Monoclinic Sn4S6TeSe from first principles

Sn4S6TeSe was derived from Sn2S3Se (Ima2; itself made from SnS2 by substitution) by replacing 50% of the Se by Te in an ordered pattern.

VASP relaxed the cell in PBE, with PBE PAW potentials (S, Se, Sn_d, Te), a 450 eV cutoff, Gaussian smearing of 0.02 eV. That geometry also served for the hybrid HSE06@PBE (GPAW). A copy was also relaxed with the machine-learned potential PET-OMAD-S.

Computing times, on virtual CPUs of a shared server
Method | k-points | One run
PBE (VASP) | 5×5×5 | not given
r2SCAN (VASP) | 5×5×5 | not given
HSE06@PBE (GPAW) | 3×3×3 | 4.4 min on 4 CPUs
PET-OMAD-S | n/a | under 1 s on 1 CPU
One run is the wall time to compute the 12-atom cell from scratch, at fixed geometry with those k-points, plus any analysis of its bands, orbitals and charges, which differs between methods.

Spin-orbit coupling is left out of the properties listed below, though the crystal holds Te. The formation energy's elemental references include the S8 molecule.

The crystal is monoclinic (Cm). Its primitive cell in extended XYZ format, in Å:
12
Lattice="5.4044 3.881 3.8105 -5.3379 -3.881 3.7159 5.3379 -3.881 -3.7159" pbc="T T T"
S 2.643 -0.126 1.859
S 0.092 -1.941 0.056
S 2.643 -3.755 1.859
S -0.042 -5.822 0.035
S 2.75 -3.764 -1.898
S -2.588 -3.998 1.818
Te -0.164 -1.941 3.982
Se 5.433 -1.941 0.045
Sn 2.701 -1.941 -0.009
Sn 0.018 -3.896 1.837
Sn 2.741 -1.941 3.775
Sn 5.356 -3.866 -1.879

Band gap (eV): PBE gives 0.27, HSE06@PBE gives 0.78
Formation energy (eV/atom): PBE gives −0.304, PET-OMAD-S gives −0.364
Volume per atom (Å³): PBE gives 26.15, PET-OMAD-S gives 24.35
Bulk modulus (GPa): PET-OMAD-S gives 38

The PBE gap is so narrow that the bands may be crossed or inverted.

At 0 K, PET-OMAD-S finds no imaginary vibration at the zone centre.